Relaxed structures: MgZnW2O8

One point defect at a time was put into MgZnW2O8: Mg-on-W antisite (site 1 of 2); W vacancy (site 2 of 2); O interstitial. The perfect cell has 24 atoms. Its lattice was held, and the atoms relaxed.

A neutral Mg-on-W antisite (site 1 of 2) in MgZnW2O8 (P2), 24-atom cell, relaxed in PBEsol (VASP):
24
Lattice="-4.6363 0 -4.9335 4.7297 0 -4.9261 4.683 -5.6982 0.0037" pbc="T T T"
O 1.271 -2.144 -9.091
O 3.417 -3.45 -8.148
Mg 4.753 -4.686 -7.391
Zn 2.498 -1.93 -7.381
O 1.292 -3.609 -6.653
O 1.183 -0.691 -6.533
O 3.783 -5.101 -5.661
O -1.131 -2.144 -5.699
O 3.515 -2.114 -5.647
W 0.072 -0.949 -5.062
Mg 2.388 -3.802 -4.928
Mg 7.071 -3.75 -4.924
W 4.704 -0.949 -4.794
O 0.993 -5.101 -4.195
O 1.262 -2.114 -4.209
O 5.763 -5.079 -4.019
O -0.941 -0.635 -3.351
O 3.594 -0.691 -3.323
O 3.484 -3.609 -3.203
W 4.706 -4.735 -2.461
Zn 2.279 -1.93 -2.475
O 1.359 -3.45 -1.708
O 0.987 -0.635 -1.579
O 3.649 -5.079 -0.903

A neutral W vacancy (site 2 of 2) in MgZnW2O8 (P2), 24-atom cell, spin-polarized, relaxed in PBEsol (VASP):
23
Lattice="-4.6363 0 -4.9335 4.7297 0 -4.9261 4.683 -5.6982 0.0037" pbc="T T T"
O 1.371 -2.129 -9.216
O 3.612 -3.535 -8.177
Zn 2.412 -1.977 -7.393
W 4.66 -4.729 -7.23
O 1.175 -0.549 -6.755
O 5.954 -3.596 -6.615
O 1.211 -3.535 -6.609
O -1.129 -2.202 -5.893
O 3.583 -4.97 -5.845
O 3.452 -2.129 -5.57
Mg 7.185 -3.767 -4.967
Mg 2.275 -3.767 -4.886
W 4.73 -1.015 -4.926
O 0.98 -5.107 -4.07
O 5.876 -4.97 -4.007
O 1.222 -2.202 -3.967
O 3.706 -0.647 -3.317
O 3.505 -3.596 -3.237
O -1.082 -0.549 -3.104
W 4.8 -4.729 -2.622
Zn 2.365 -1.902 -2.463
O 1.023 -0.647 -1.609
O 3.75 -5.107 -0.857

A neutral O interstitial in MgZnW2O8 (P2), 24-atom cell, relaxed in PBEsol (VASP):
25
Lattice="-4.6363 0 -4.9335 4.7297 0 -4.9261 4.683 -5.6982 0.0037" pbc="T T T"
O 1.286 -2.227 -9.176
O 3.095 -3.63 -7.738
W 4.718 -4.749 -7.449
Zn 2.317 -1.746 -7.341
O 5.865 -3.54 -6.772
O 1.092 -3.544 -6.573
O 1.019 -0.542 -6.555
O -1.226 -2.09 -5.85
O 3.708 -5.114 -5.821
O 3.516 -2.158 -5.655
Mg 6.963 -3.875 -5.085
Mg 2.346 -3.814 -4.969
W -0.067 -1.036 -4.963
W 4.773 -1.044 -4.985
O 1.288 -2.063 -4.325
O 1.121 -5.218 -4.076
O 5.66 -5.095 -4.056
O -0.706 -3.561 -3.932
O -1.037 -0.692 -3.403
O 3.669 -0.577 -3.447
O 3.436 -3.582 -3.265
Zn 2.32 -1.813 -2.608
W 4.642 -4.674 -2.502
O 1.007 -0.62 -1.636
O 3.584 -5.183 -1.013
